Relaxed structures: Zr3Ta2C5

The outermost plane of Ta on both faces of a (100) film of Zr3Ta2C5 was replaced by Al, Cr or Mo. The film has 30 atoms in its cell. They relaxed, at the in-plane lattice that an earlier step gave it.

A (100) film of Zr3Ta2C5, about 14 Å thick ({211} on the underlying cubic axes), relaxed in PBEsol:
30
Lattice="3.2248 0 0 0 7.9154 0 0 0 26.1689" pbc="T T F"
C 0 3.92 6.686
Ta 0 0.042 6.823
Zr 1.612 2.736 7.409
C 1.612 6.793 7.39
Zr 0 5.26 8.345
C 0 1.295 8.425
C 1.612 3.929 9.371
Zr 1.612 7.887 9.425
Ta 0 2.64 10.256
C 0 6.508 10.346
C 1.612 1.37 11.176
Ta 1.612 5.233 11.167
C 0 3.944 12.078
Zr 0 7.909 12.187
Zr 1.612 2.613 13.084
C 1.612 6.571 13.084
Zr 0 5.232 13.982
C 0 1.282 14.091
C 1.612 3.856 14.993
Ta 1.612 7.909 15.001
C 0 6.633 15.823
Ta 0 2.586 15.913
Zr 1.612 5.254 16.744
C 1.612 1.297 16.797
C 0 3.93 17.744
Zr 0 7.881 17.824
Zr 1.612 2.49 18.76
C 1.612 6.349 18.779
Ta 0 5.184 19.346
C 0 1.306 19.483

A (100) film of Zr3Ta2C5, about 14 Å thick ({211} on the underlying cubic axes), with Al for the outermost Ta, relaxed in PBEsol:
30
Lattice="3.2248 0 0 0 7.9154 0 0 0 25.797" pbc="T T F"
C 0 3.781 6.5
Al 0 7.787 6.818
C 1.612 6.732 7.241
Zr 1.612 2.624 7.256
Zr 0 5.254 8.065
C 0 1.312 8.301
C 1.612 3.903 9.176
Zr 1.612 7.882 9.242
Ta 0 2.627 10.08
C 0 6.497 10.141
C 1.612 1.368 11.005
Ta 1.612 5.227 10.963
C 0 3.947 11.881
Zr 0 7.9 12.009
Zr 1.612 2.613 12.898
C 1.612 6.571 12.898
Zr 0 5.242 13.788
C 0 1.279 13.916
Ta 1.612 -0.001 14.834
C 1.612 3.858 14.792
Ta 0 2.599 15.717
C 0 6.644 15.656
C 1.612 1.323 16.621
Zr 1.612 5.259 16.555
C 0 3.914 17.496
Zr 0 7.888 17.732
Zr 1.612 2.602 18.541
C 1.612 6.409 18.556
Al 0 5.354 18.979
C 0 1.445 19.297

A (100) film of Zr3Ta2C5, about 14 Å thick ({211} on the underlying cubic axes), with Cr for the outermost Ta, spin-polarized, relaxed in PBEsol:
30
Lattice="3.2248 0 0 0 7.9154 0 0 0 25.797" pbc="T T F"
C 0 3.864 6.523
Cr 0 7.855 6.886
C 1.612 6.86 7.2
Zr 1.612 2.701 7.253
Zr 0 5.25 8.136
C 0 1.268 8.228
C 1.612 3.926 9.175
Zr 1.612 7.886 9.255
Ta 0 2.636 10.082
C 0 6.504 10.159
C 1.612 1.375 10.995
Ta 1.612 5.235 10.973
C 0 3.941 11.884
Zr 0 7.909 12.011
Zr 1.612 2.613 12.898
C 1.612 6.571 12.898
Zr 0 5.232 13.786
C 0 1.285 13.913
C 1.612 3.851 14.802
Ta 1.612 7.906 14.824
C 0 6.638 15.638
Ta 0 2.59 15.715
Zr 1.612 5.256 16.542
C 1.612 1.3 16.622
C 0 3.958 17.569
Zr 0 7.891 17.661
Zr 1.612 2.525 18.544
C 1.612 6.282 18.597
Cr 0 5.286 18.911
C 0 1.361 19.274

A (100) film of Zr3Ta2C5, about 14 Å thick ({211} on the underlying cubic axes), with Mo for the outermost Ta, relaxed in PBEsol:
30
Lattice="3.2248 0 0 0 7.9154 0 0 0 25.797" pbc="T T F"
C 0 3.887 6.512
Mo 0 0.035 6.736
Zr 1.612 2.743 7.242
C 1.612 6.817 7.214
Zr 0 5.28 8.141
C 0 1.294 8.241
C 1.612 3.939 9.179
Zr 1.612 7.885 9.248
Ta 0 2.631 10.07
C 0 6.504 10.163
C 1.612 1.376 10.991
Ta 1.612 5.228 10.971
C 0 3.943 11.888
Zr 0 7.906 12.007
Zr 1.612 2.613 12.898
C 1.612 6.571 12.898
Zr 0 5.236 13.79
C 0 1.283 13.909
C 1.612 3.85 14.806
Ta 1.612 7.913 14.826
C 0 6.637 15.634
Ta 0 2.595 15.727
Zr 1.612 5.256 16.549
C 1.612 1.287 16.618
C 0 3.932 17.556
Zr 0 7.861 17.656
Zr 1.612 2.483 18.555
C 1.612 6.324 18.583
Mo 0 5.191 19.061
C 0 1.339 19.285
